Relaxed structures: Nb4N3

In Nb4N3, one N atom in 15 (site 2 of 2) was replaced by B, C or P. All runs used one cell of 35 atoms, in which the atoms and the lattice relaxed.

B substituting for N (site 2 of 2) in Nb4N3 (I4/mmm), 1 in 15, relaxed in r2SCAN:
{"group": "I-4", "cell": {"a": 9.853, "c": 8.659}, "sites": [["B", "2c", 0, 0.5, 0.25], ["N", "2b", 0, 0, 0.5], ["N", "2d", 0, 0.5, 0.75], ["N", "8g", 0.0984, 0.8006, 0.7499], ["N", "8g", 0.1005, 0.8014, 0.25], ["N", "8g", 0.1015, 0.2992, 0.9978], ["Nb", "4e", 0, 0, 0.2407], ["Nb", "4f", 0, 0.5, 0.5036], ["Nb", "8g", 0.0985, 0.8004, 0.5], ["Nb", "8g", 0.0986, 0.8005, 0.9996], ["Nb", "8g", 0.0996, 0.302, 0.2515], ["Nb", "8g", 0.1003, 0.3019, 0.7425]]}

B substituting for N (site 2 of 2) in Nb4N3 (I4/mmm), 1 in 15, relaxed in PBEsol:
{"group": "I-4", "cell": {"a": 9.778, "c": 8.628}, "sites": [["B", "2c", 0, 0.5, 0.25], ["N", "2b", 0, 0, 0.5], ["N", "2d", 0, 0.5, 0.75], ["N", "8g", 0.0979, 0.7999, 0.7498], ["N", "8g", 0.1, 0.8006, 0.25], ["N", "8g", 0.1011, 0.2995, 0.9984], ["Nb", "4e", 0, 0, 0.2472], ["Nb", "4f", 0, 0.5, 0.5042], ["Nb", "8g", 0.0985, 0.8002, 0.5002], ["Nb", "8g", 0.0989, 0.8002, 0.9995], ["Nb", "8g", 0.1004, 0.3003, 0.2471], ["Nb", "8g", 0.1008, 0.3008, 0.7487]]}

C substituting for N (site 2 of 2) in Nb4N3 (I4/mmm), 1 in 15, relaxed in r2SCAN:
{"group": "I-4", "cell": {"a": 9.836, "c": 8.639}, "sites": [["C", "2c", 0, 0.5, 0.25], ["N", "2b", 0, 0, 0.5], ["N", "2d", 0, 0.5, 0.75], ["N", "8g", 0.0998, 0.8004, 0.7499], ["N", "8g", 0.1007, 0.8007, 0.25], ["N", "8g", 0.1008, 0.2997, 0.999], ["Nb", "4e", 0, 0, 0.2407], ["Nb", "4f", 0, 0.5, 0.5001], ["Nb", "8g", 0.0986, 0.3024, 0.2553], ["Nb", "8g", 0.099, 0.8007, 0.9998], ["Nb", "8g", 0.0996, 0.3015, 0.7415], ["Nb", "8g", 0.0996, 0.8004, 0.5001]]}

C substituting for N (site 2 of 2) in Nb4N3 (I4/mmm), 1 in 15, relaxed in PBEsol:
{"group": "I-4", "cell": {"a": 9.761, "c": 8.606}, "sites": [["C", "2c", 0, 0.5, 0.25], ["N", "2b", 0, 0, 0.5], ["N", "2d", 0, 0.5, 0.75], ["N", "8g", 0.0996, 0.8002, 0.7499], ["N", "8g", 0.1004, 0.8003, 0.25], ["N", "8g", 0.1006, 0.2998, 0.9992], ["Nb", "4e", 0, 0, 0.2475], ["Nb", "4f", 0, 0.5, 0.5004], ["Nb", "8g", 0.099, 0.3018, 0.2498], ["Nb", "8g", 0.0993, 0.8004, 0.9997], ["Nb", "8g", 0.0997, 0.8003, 0.5003], ["Nb", "8g", 0.0999, 0.301, 0.7478]]}

P substituting for N (site 2 of 2) in Nb4N3 (I4/mmm), 1 in 15, relaxed in r2SCAN:
{"group": "I-4", "cell": {"a": 9.92, "c": 8.729}, "sites": [["N", "2b", 0, 0, 0.5], ["N", "2d", 0, 0.5, 0.75], ["N", "8g", 0.0891, 0.797, 0.7481], ["N", "8g", 0.0958, 0.8004, 0.2491], ["N", "8g", 0.1019, 0.2984, 0.9949], ["Nb", "4e", 0, 0, 0.2416], ["Nb", "4f", 0, 0.5, 0.5164], ["Nb", "8g", 0.0966, 0.7999, 0.4979], ["Nb", "8g", 0.0984, 0.7993, 0.0006], ["Nb", "8g", 0.1048, 0.2968, 0.7439], ["Nb", "8g", 0.1116, 0.2853, 0.2476], ["P", "2c", 0, 0.5, 0.25]]}

P substituting for N (site 2 of 2) in Nb4N3 (I4/mmm), 1 in 15, relaxed in PBEsol:
{"group": "I-4", "cell": {"a": 9.846, "c": 8.695}, "sites": [["N", "2b", 0, 0, 0.5], ["N", "2d", 0, 0.5, 0.75], ["N", "8g", 0.0891, 0.7967, 0.7483], ["N", "8g", 0.0967, 0.7998, 0.2493], ["N", "8g", 0.1019, 0.2987, 0.9952], ["Nb", "4e", 0, 0, 0.2479], ["Nb", "4f", 0, 0.5, 0.5162], ["Nb", "8g", 0.096, 0.7996, 0.4981], ["Nb", "8g", 0.0981, 0.7993, 0.0004], ["Nb", "8g", 0.1045, 0.2972, 0.7484], ["Nb", "8g", 0.1108, 0.2845, 0.2431], ["P", "2c", 0, 0.5, 0.25]]}
